Relaxed structures: Zn2CdHgSe4

In Zn2CdHgSe4, every Se atom was replaced by S or Te. Each began in the structure of Zn2CdHgSe4, and the atoms and the lattice relaxed within its symmetry.

Zn2CdHgTe4 (P-42m), relaxed in PBE (Quantum ESPRESSO):
{"group": "P-42m", "cell": {"a": 6.386, "c": 6.458}, "sites": [["Cd", "1d", 0.5, 0.5, 0], ["Hg", "1a", 0, 0, 0], ["Te", "4n", 0.251, 0.251, 0.271], ["Zn", "2f", 0, 0.5, 0.5]]}

Zn2CdHgS4 (P-42m), held on the lattice of Zn2CdHgSe4, relaxed in PBE (Quantum ESPRESSO):
{"group": "P-42m", "cell": {"a": 5.945, "c": 6.045}, "sites": [["Cd", "1d", 0.5, 0.5, 0], ["Hg", "1a", 0, 0, 0], ["S", "4n", 0.2521, 0.2521, 0.2762], ["Zn", "2f", 0, 0.5, 0.5]]}
